Al2SSe2 (Immm)

Al2SSe2 was modelled from Sc2SSe2 (Immm) by replacing Sc by Al.

Method
The geometry is from r2SCAN (VASP, 500 eV cutoff) under symmetry constraints. Single-point runs followed with the hybrid HSE06 (VASP). Values from PBEsol (VASP) follow a separate relaxation.

Computing times, on virtual CPUs of a shared Intel Xeon server
Method | k-points | One run
r2SCAN (VASP) | 9×9×9 | not given
r2SCAN (GPAW) | 9×9×9 | 3.6 min on 8 CPUs
PBEsol (VASP) | 9×9×9 | not given
SCAN (VASP) | 9×9×9 | not given
TASK (VASP) | 9×9×9 | not given
HSE06 (VASP) | 5×5×5 | not given
RPA@r2SCAN (VASP) | n/a | not given
One run is the wall time to compute the 5-atom cell from scratch, at fixed geometry with those k-points, plus any analysis of its bands, orbitals and charges, which differs between methods. The RPA's time for a cell covers about twenty starts of its program, on the primitive cell and several k-meshes, which count as one run.

A machine-learned potential finds that this structure, once disturbed, distorts and gains at least 93 meV per atom. The formation energy's elemental references include the S8 molecule.

Properties
Property | Method and value
Band gap (eV) | r2SCAN gives 0.54, HSE06 gives 0.86, PBEsol gives 0.12
Formation energy (eV/atom) | r2SCAN gives −0.915, PBEsol gives −0.806
Volume per atom (Å³) | r2SCAN gives 19.87, PBEsol gives 19.63
Harmonic-mean electron mass (m_e) | r2SCAN gives 1.041

In r2SCAN the gap is indirect; the valence edge is mainly Se p; the conduction edge is mainly Al s and Se p. TASK in the program VASP disagrees on the band gap, giving 1.28 eV.

Stability
At 0 K, the machine-learned potential PET-OMat-S finds it unstable, with imaginary vibration in a supercell of 80 atoms (down to 65i cm⁻¹). The RPA's numerical error is about 5 meV per atom in a crystal with a clear gap and 15 in one without, or at times three times that, so it doesn't resolve smaller differences. In RPA@r2SCAN (VASP), at the r2SCAN geometry, this crystal's formation energy from the elements is −1.042 eV/atom.

Structure
data_Al2SSe2
_symmetry_space_group_name_H-M 'Immm'
_symmetry_Int_Tables_number 71
_cell_length_a 3.515
_cell_length_b 5.19
_cell_length_c 10.89
_cell_angle_alpha 90
_cell_angle_beta 90
_cell_angle_gamma 90
loop_
_atom_site_label
_atom_site_fract_x
_atom_site_fract_y
_atom_site_fract_z
S1 0.5 0 0
Al1 0 0 0.1579
Se1 0 0.5 0.1807

Al has 2 S at 2.46 and 4 Se at 2.49 to 2.61 Å.